Relaxed structures: Al3P2Sb

In Al3P2Sb, one P atom in 16 (site 1 of 2) was replaced by Si or As. All runs used one cell of 48 atoms, in which the atoms and the lattice relaxed.

Al3P2Sb (P-4m2), relaxed in r2SCAN+D3(BJ)+SOC:
{"group": "P-4m2", "cell": {"a": 4.024, "c": 16.988}, "sites": [["Al", "1b", 0.5, 0.5, 0], ["Al", "1d", 0, 0, 0.5], ["Al", "2e", 0, 0, 0.1532], ["Al", "2f", 0.5, 0.5, 0.307], ["P", "2g", 0, 0.5, 0.23], ["P", "2g", 0, 0.5, 0.9234], ["Sb", "2g", 0, 0.5, 0.5963]]}

Si substituting for P (site 1 of 2) in Al3P2Sb (P-4m2), 1 in 16, relaxed in r2SCAN:
48
Lattice="0 8.1179 0 -7.9938 0 0 3.9969 4.059 17.2583" pbc="T T T"
Al -3.997 0.003 -0.001
Al 0 0.018 0.033
Al 0 4.041 0.033
Al -3.997 4.056 -0.001
P -3.997 2.029 1.321
P -3.997 6.088 1.313
P 0 6.088 1.326
P 0 2.029 1.354
Al -5.991 2.029 2.645
Al -2.003 2.029 2.645
Al -5.993 6.088 2.639
Al -2.001 6.088 2.639
P -5.995 4.058 3.958
P -1.998 4.058 3.958
P -5.995 8.119 3.958
P -1.998 8.119 3.958
Al -3.997 4.046 5.277
Al 0 4.058 5.287
Al -3.997 8.13 5.277
Al 0 8.119 5.287
Sb 0 2.029 6.949
Sb -3.997 6.088 6.897
Sb 0 6.088 6.94
Sb -3.997 2.029 6.952
Al -5.969 6.088 8.602
Al -2.025 6.088 8.602
Al -1.997 10.147 8.647
Al 1.997 10.147 8.647
Sb -2 4.081 10.246
Sb 2 4.081 10.246
Sb -2 8.096 10.246
Sb 2 8.096 10.246
Al -3.997 4.048 11.998
Al 0 4.073 12.006
Al -3.997 8.129 11.998
Al 0 8.104 12.006
P -3.997 6.088 13.286
P 0 6.088 13.285
P -3.997 10.147 13.297
Si 0 10.147 13.27
Al -1.995 6.088 14.644
Al 1.995 6.088 14.644
Al -1.993 10.147 14.645
Al 1.993 10.147 14.645
P -2.018 4.069 15.958
P 2.018 4.069 15.958
P -2.018 8.108 15.958
P 2.018 8.108 15.958

Si substituting for P (site 1 of 2) in Al3P2Sb (P-4m2), 1 in 16, relaxed in PBEsol:
48
Lattice="0 8.1073 0 -7.9722 0 0 3.9861 4.0537 17.2056" pbc="T T T"
Al 0 0.019 0.036
Al 0 4.035 0.036
P -3.986 2.027 1.311
P 0 2.027 1.349
P -3.986 6.08 1.305
P 0 6.08 1.319
Al -5.974 2.027 2.635
Al -1.999 2.027 2.635
Al -5.976 6.08 2.629
Al -1.996 6.08 2.629
P -5.98 4.052 3.939
P -1.993 4.052 3.939
P -5.98 8.109 3.939
P -1.993 8.109 3.939
Al -3.986 4.037 5.255
Al 0 4.053 5.267
Al -3.986 8.124 5.255
Al 0 8.108 5.267
Sb -3.986 2.027 6.933
Sb 0 2.027 6.926
Sb -3.986 6.08 6.865
Sb 0 6.08 6.918
Al -5.947 6.08 8.573
Al -2.025 6.08 8.573
Al -1.991 10.134 8.626
Al 1.991 10.134 8.626
Sb -1.994 4.079 10.219
Sb 1.994 4.079 10.219
Sb -1.994 8.082 10.219
Sb 1.994 8.082 10.219
Al -3.986 4.042 11.967
Al 0 4.07 11.975
Al -3.986 8.119 11.967
Al 0 8.091 11.975
P -3.986 6.08 13.248
P 0 6.08 13.249
Si 0 10.134 13.232
P -3.986 10.134 13.263
Al -1.99 6.08 14.602
Al 1.99 6.08 14.602
Al -1.988 10.134 14.605
Al 1.988 10.134 14.605
P -2.014 4.063 15.908
P 2.014 4.063 15.908
P -2.014 8.098 15.908
P 2.014 8.098 15.908
Al 0 4.056 17.203
Al 0 8.104 17.203

Si substituting for P (site 1 of 2) in Al3P2Sb (P-4m2), 1 in 16, relaxed in r2SCAN+D3(BJ)+SOC:
48
Lattice="0 8.0779 0 -7.963 0 0 3.9815 4.039 17.1779" pbc="T T T"
Al 0 0.018 0.033
Al 0 4.021 0.033
P -3.981 2.019 1.314
P 0 2.019 1.348
P -3.981 6.058 1.306
P 0 6.058 1.319
Al -5.967 2.019 2.631
Al -1.996 2.019 2.631
Al -5.97 6.058 2.625
Al -1.993 6.058 2.625
P -5.972 4.038 3.938
P -1.991 4.038 3.938
P -5.972 8.079 3.938
P -1.991 8.079 3.938
Al -3.982 4.025 5.249
Al -3.982 8.092 5.249
Al 0 4.037 5.259
Al 0 8.08 5.259
Sb -3.981 2.019 6.921
Sb 0 2.019 6.918
Sb -3.982 6.058 6.864
Sb 0 6.058 6.909
Al -5.945 6.058 8.56
Al -2.018 6.058 8.56
Al -1.989 10.097 8.607
Al 1.989 10.097 8.607
Sb -1.993 4.062 10.202
Sb 1.993 4.062 10.202
Sb -1.993 8.055 10.202
Sb 1.993 8.055 10.202
Al -3.981 4.028 11.944
Al -3.981 8.089 11.944
Al 0 4.054 11.95
Al 0 8.063 11.95
P -3.981 6.058 13.225
P 0 6.058 13.225
P -3.981 10.097 13.238
Si 0 10.097 13.21
Al -1.987 6.058 14.576
Al 1.987 6.058 14.576
Al -1.985 10.097 14.577
Al 1.985 10.097 14.577
P -2.01 4.049 15.884
P 2.01 4.049 15.884
P -2.01 8.068 15.884
P 2.01 8.068 15.884
Al 0 4.042 17.175
Al 0 8.075 17.175

Si substituting for P (site 1 of 2) in Al3P2Sb (P-4m2), 1 in 16, relaxed in HSE06:
48
Lattice="0 8.1054 0 -7.9791 0 0 3.9896 4.0527 17.268" pbc="T T T"
Al -3.99 0.003 0
Al 0 0.017 0.035
Al 0 4.035 0.035
Al -3.99 4.05 0
P -3.99 2.026 1.322
P -3.99 6.079 1.316
P 0 6.079 1.329
P 0 2.026 1.356
Al -5.979 2.026 2.649
Al -2 2.026 2.649
Al -5.982 6.079 2.644
Al -1.997 6.079 2.644
P -5.985 4.05 3.963
P -1.995 4.05 3.963
P -5.985 8.108 3.963
P -1.995 8.108 3.963
Al -3.99 4.04 5.283
Al 0 4.052 5.293
Al -3.99 8.118 5.283
Al 0 8.106 5.293
Sb -3.99 6.079 6.899
Sb 0 6.079 6.943
Sb -3.99 2.026 6.958
Sb 0 2.026 6.955
Al -5.957 6.079 8.591
Al -2.022 6.079 8.591
Al -1.994 10.132 8.651
Al 1.994 10.132 8.651
Sb -1.997 4.08 10.245
Sb 1.997 4.08 10.245
Sb -1.997 8.079 10.245
Sb 1.997 8.079 10.245
Al -3.99 4.042 12.006
Al 0 4.068 12.014
Al -3.99 8.116 12.006
Al 0 8.09 12.014
P -3.99 6.079 13.295
P 0 6.079 13.294
P -3.99 10.132 13.304
Si 0 10.132 13.276
Al -1.991 6.079 14.654
Al 1.991 6.079 14.654
Al -1.989 10.132 14.653
Al 1.989 10.132 14.653
P -2.014 4.062 15.968
P 2.014 4.062 15.968
P -2.014 8.096 15.968
P 2.014 8.096 15.968

As substituting for P (site 1 of 2) in Al3P2Sb (P-4m2), 1 in 16, relaxed in r2SCAN:
48
Lattice="0 8.0939 0 -8.0943 0 0 4.0472 4.047 17.0938" pbc="T T T"
Al 0 0.008 0.02
Al -4.047 4.047 0.006
Al 0 4.039 0.02
Al -4.047 8.094 0.006
P -4.047 2.023 1.315
P 0 2.023 1.33
P -4.047 6.07 1.313
P 0 6.07 1.317
Al -6.069 2.023 2.625
Al -2.025 2.023 2.625
Al -6.07 6.07 2.622
Al -2.024 6.07 2.622
P -6.071 4.046 3.933
P -2.023 4.046 3.933
P -6.071 8.094 3.933
P -2.023 8.094 3.933
Al -4.047 4.041 5.245
Al 0 4.048 5.25
Al -4.047 8.1 5.245
Al 0 8.093 5.25
Sb -4.047 2.023 6.901
Sb 0 2.023 6.899
Sb -4.047 6.07 6.877
Sb 0 6.07 6.9
Al -2.022 2.023 8.543
Al 2.022 2.023 8.543
Al -6.057 6.07 8.526
Al -2.037 6.07 8.526
Sb -2.035 4.055 10.176
Sb 2.035 4.055 10.176
Sb -2.035 8.086 10.176
Sb 2.035 8.086 10.176
Al -4.047 4.048 11.842
Al 0 4.097 11.802
Al 0 8.044 11.802
Al -4.047 8.093 11.842
P -4.047 6.07 13.161
P 0 6.07 13.167
P -4.047 10.117 13.161
As 0 10.117 13.152
Al -2.028 6.07 14.479
Al 2.028 6.07 14.479
Al -2.063 10.117 14.509
Al 2.063 10.117 14.509
P -2.031 4.054 15.8
P 2.031 4.054 15.8
P -2.031 8.087 15.8
P 2.031 8.087 15.8

As substituting for P (site 1 of 2) in Al3P2Sb (P-4m2), 1 in 16, relaxed in PBEsol:
48
Lattice="0 8.0812 0 -8.0816 0 0 4.0408 4.0406 17.032" pbc="T T T"
Al 0 0.009 0.021
Al -4.041 4.04 0.006
Al 0 4.032 0.021
Al -4.041 8.081 0.006
P -4.041 2.02 1.309
P 0 2.02 1.325
P -4.041 6.061 1.307
P 0 6.061 1.311
Al -6.059 2.02 2.612
Al -2.022 2.02 2.612
Al -6.06 6.061 2.61
Al -2.021 6.061 2.61
P -6.062 4.04 3.913
P -2.02 4.04 3.913
P -6.062 8.082 3.913
P -2.02 8.082 3.913
Al -4.041 4.033 5.218
Al 0 4.042 5.224
Al -4.041 8.089 5.218
Al 0 8.08 5.224
Sb -4.041 6.061 6.844
Sb -4.041 2.02 6.875
Sb 0 2.02 6.87
Sb 0 6.061 6.873
Al -2.018 2.02 8.513
Al 2.018 2.02 8.513
Al -6.045 6.061 8.493
Al -2.036 6.061 8.493
Sb -2.033 4.05 10.141
Sb 2.033 4.05 10.141
Sb -2.033 8.072 10.141
Sb 2.033 8.072 10.141
Al -4.041 4.041 11.807
Al 0 4.094 11.764
Al 0 8.028 11.764
Al -4.041 8.08 11.807
P -4.041 6.061 13.118
P 0 6.061 13.127
P -4.041 10.102 13.119
As 0 10.102 13.108
Al -2.026 6.061 14.431
Al 2.026 6.061 14.431
Al -2.061 10.102 14.462
Al 2.061 10.102 14.462
P -2.028 4.048 15.745
P 2.028 4.048 15.745
P -2.028 8.073 15.745
P 2.028 8.073 15.745

As substituting for P (site 1 of 2) in Al3P2Sb (P-4m2), 1 in 16, relaxed in r2SCAN+D3(BJ)+SOC:
48
Lattice="0 8.0589 0 -8.0592 0 0 4.0296 4.0294 17.0121" pbc="T T T"
Al 0 0.008 0.02
Al -4.03 4.029 0.006
Al 0 4.021 0.02
Al -4.03 8.059 0.006
P -4.03 2.015 1.308
P 0 2.015 1.323
P -4.03 6.044 1.306
P 0 6.044 1.311
Al -6.043 2.015 2.611
Al -2.017 2.015 2.611
Al -6.044 6.044 2.609
Al -2.016 6.044 2.609
P -6.045 4.029 3.912
P -2.015 4.029 3.912
P -6.045 8.059 3.912
P -2.015 8.059 3.912
Al -4.03 4.023 5.217
Al 0 4.03 5.222
Al -4.03 8.065 5.217
Al 0 8.058 5.222
Sb -4.03 6.044 6.842
Sb -4.03 2.015 6.867
Sb 0 2.015 6.864
Sb 0 6.044 6.866
Al -2.013 2.015 8.502
Al 2.013 2.015 8.502
Al -6.031 6.044 8.485
Al -2.029 6.044 8.485
Sb -2.026 4.038 10.128
Sb 2.026 4.038 10.128
Sb -2.026 8.051 10.128
Sb 2.026 8.051 10.128
Al 0 4.08 11.748
Al 0 8.009 11.748
Al -4.03 4.03 11.788
Al -4.03 8.058 11.788
P -4.03 6.044 13.1
P 0 6.044 13.107
P -4.03 10.074 13.1
As 0 10.074 13.091
Al -2.02 6.044 14.411
Al 2.02 6.044 14.411
Al -2.054 10.074 14.441
Al 2.054 10.074 14.441
P -2.022 4.037 15.725
P 2.022 4.037 15.725
P -2.022 8.052 15.725
P 2.022 8.052 15.725

As substituting for P (site 1 of 2) in Al3P2Sb (P-4m2), 1 in 16, relaxed in HSE06:
48
Lattice="0 8.083 0 -8.0833 0 0 4.0417 4.0415 17.0958" pbc="T T T"
Al 0 0.009 0.021
Al -4.042 4.041 0.006
Al 0 4.033 0.021
Al -4.042 8.083 0.006
P -4.042 2.021 1.316
P 0 2.021 1.332
P -4.042 6.062 1.315
P 0 6.062 1.319
Al -6.061 2.021 2.627
Al -2.023 2.021 2.627
Al -6.062 6.062 2.625
Al -2.021 6.062 2.625
P -6.063 4.041 3.936
P -2.021 4.041 3.936
P -6.063 8.084 3.936
P -2.021 8.084 3.936
Al -4.042 4.035 5.248
Al -4.042 8.089 5.248
Al 0 4.042 5.253
Al 0 8.082 5.253
Sb -4.042 2.021 6.904
Sb 0 2.021 6.901
Sb -4.042 6.062 6.878
Sb 0 6.062 6.903
Al -2.019 2.021 8.544
Al 2.019 2.021 8.544
Al -6.048 6.062 8.526
Al -2.035 6.062 8.526
Sb -2.033 4.05 10.175
Sb 2.033 4.05 10.175
Sb -2.033 8.074 10.175
Sb 2.033 8.074 10.175
Al -4.042 4.043 11.841
Al 0 4.094 11.799
Al 0 8.03 11.799
Al -4.042 8.082 11.841
As 0 10.104 13.15
P -4.042 6.062 13.16
P 0 6.062 13.167
P -4.042 10.104 13.16
Al -2.026 6.062 14.479
Al 2.026 6.062 14.479
Al -2.061 10.104 14.51
Al 2.061 10.104 14.51
P -2.029 4.049 15.801
P 2.029 4.049 15.801
P -2.029 8.075 15.801
P 2.029 8.075 15.801
